Relaxed structures: ZnCd3O4

In ZnCd3O4, a fraction x of the Cd atoms was replaced by Ca. Every composition used one cell of 8 atoms with 3 of these sites, and the atoms and the lattice relaxed.

ZnCd3O4 (P-43m), relaxed in PBE (GPAW):
{"group": "P-43m", "cell": {"a": 4.994}, "sites": [["Cd", "3c", 0, 0.5, 0.5], ["O", "4e", 0.2326, 0.2326, 0.2326], ["Zn", "1a", 0, 0, 0]]}

ZnCd3O4 (P-43m), relaxed in LDA (VASP):
{"group": "P-43m", "cell": {"a": 4.88}, "sites": [["Cd", "3c", 0, 0.5, 0.5], ["O", "4e", 0.2312, 0.2312, 0.2312], ["Zn", "1a", 0, 0, 0]]}

CaZnCd2O4 (P-42m), relaxed in LDA (VASP):
{"group": "P-42m", "cell": {"a": 4.883, "c": 4.923}, "sites": [["Ca", "1d", 0.5, 0.5, 0], ["Cd", "2f", 0, 0.5, 0.5], ["O", "4n", 0.2305, 0.2305, 0.7667], ["Zn", "1a", 0, 0, 0]]}

CaZnCd2O4 (P-42m), relaxed in r2SCAN (VASP):
{"group": "P-42m", "cell": {"a": 4.96, "c": 5.017}, "sites": [["Ca", "1d", 0.5, 0.5, 0], ["Cd", "2f", 0, 0.5, 0.5], ["O", "4n", 0.2298, 0.2298, 0.234], ["Zn", "1a", 0, 0, 0]]}

CaZnCd2O4 (P-42m), relaxed in vdW-DF2 (SIESTA):
{"group": "P-42m", "cell": {"a": 5.107, "c": 5.155}, "sites": [["Ca", "1d", 0.5, 0.5, 0], ["Cd", "2f", 0, 0.5, 0.5], ["O", "4n", 0.2331, 0.2331, 0.7681], ["Zn", "1a", 0, 0, 0]]}

Ca2ZnCdO4 (P-42m), relaxed in vdW-DF2 (SIESTA):
{"group": "P-42m", "cell": {"a": 5.268, "c": 4.866}, "sites": [["Ca", "2f", 0, 0.5, 0.5], ["Cd", "1d", 0.5, 0.5, 0], ["O", "4n", 0.2337, 0.2337, 0.2339], ["Zn", "1a", 0, 0, 0]]}

Ca3ZnO4 (P-43m), relaxed in LDA (VASP):
{"group": "P-43m", "cell": {"a": 4.951}, "sites": [["Ca", "3c", 0, 0.5, 0.5], ["O", "4e", 0.2333, 0.2333, 0.2333], ["Zn", "1a", 0, 0, 0]]}

Ca3ZnO4 (P-43m), relaxed in r2SCAN (VASP):
{"group": "P-43m", "cell": {"a": 5.051}, "sites": [["Ca", "3c", 0, 0.5, 0.5], ["O", "4e", 0.2325, 0.2325, 0.2325], ["Zn", "1a", 0, 0, 0]]}

Ca3ZnO4 (P-43m), relaxed in vdW-DF2 (SIESTA):
{"group": "P-43m", "cell": {"a": 5.16}, "sites": [["Ca", "3c", 0, 0.5, 0.5], ["O", "4e", 0.2361, 0.2361, 0.2361], ["Zn", "1a", 0, 0, 0]]}
